Relaxed structures: BP

In BP, every B atom was replaced by Al, Ga or In. Each began in the structure of BP, and the atoms and the lattice relaxed within its symmetry.

BP (P63mc), relaxed in AM05 (Quantum ESPRESSO):
{"group": "P6_3mc", "cell": {"a": 3.177, "c": 5.268}, "sites": [["B", "2b", "1/3", "2/3", 0.0004], ["P", "2b", "1/3", "2/3", 0.3746]]}

AlP (P63mc), relaxed in PBEsol (VASP):
{"group": "P6_3mc", "cell": {"a": 3.862, "c": 6.34}, "sites": [["Al", "2b", "1/3", "2/3", 0.0001], ["P", "2b", "1/3", "2/3", 0.3749]]}

AlP (P63mc), relaxed in rSCAN (GPAW):
{"group": "P6_3mc", "cell": {"a": 3.862, "c": 6.347}, "sites": [["Al", "2b", "1/3", "2/3", 0.0002], ["P", "2b", "1/3", "2/3", 0.3748]]}

GaP (P63mc), relaxed in PBEsol (VASP):
{"group": "P6_3mc", "cell": {"a": 3.832, "c": 6.317}, "sites": [["Ga", "2b", "1/3", "2/3", 0.0006], ["P", "2b", "1/3", "2/3", 0.3744]]}

GaP (P63mc), relaxed in AM05 (Quantum ESPRESSO):
{"group": "P6_3mc", "cell": {"a": 3.836, "c": 6.32}, "sites": [["Ga", "2b", "1/3", "2/3", 0.0005], ["P", "2b", "1/3", "2/3", 0.3745]]}

GaP (P63mc), relaxed in rSCAN (GPAW):
{"group": "P6_3mc", "cell": {"a": 3.861, "c": 6.366}, "sites": [["Ga", "2b", "1/3", "2/3", 0.0006], ["P", "2b", "1/3", "2/3", 0.3744]]}

InP (P63mc), relaxed in PBEsol (VASP):
{"group": "P6_3mc", "cell": {"a": 4.149, "c": 6.81}, "sites": [["In", "2b", "1/3", "2/3", 0.0002], ["P", "2b", "1/3", "2/3", 0.3748]]}

InP (P63mc), relaxed in AM05 (Quantum ESPRESSO):
{"group": "P6_3mc", "cell": {"a": 4.147, "c": 6.803}, "sites": [["In", "2b", "1/3", "2/3", 0.0001], ["P", "2b", "1/3", "2/3", 0.3749]]}

InP (P63mc), relaxed in rSCAN (GPAW):
{"group": "P6_3mc", "cell": {"a": 4.159, "c": 6.831}, "sites": [["In", "2b", "1/3", "2/3", 0.0003], ["P", "2b", "1/3", "2/3", 0.3747]]}
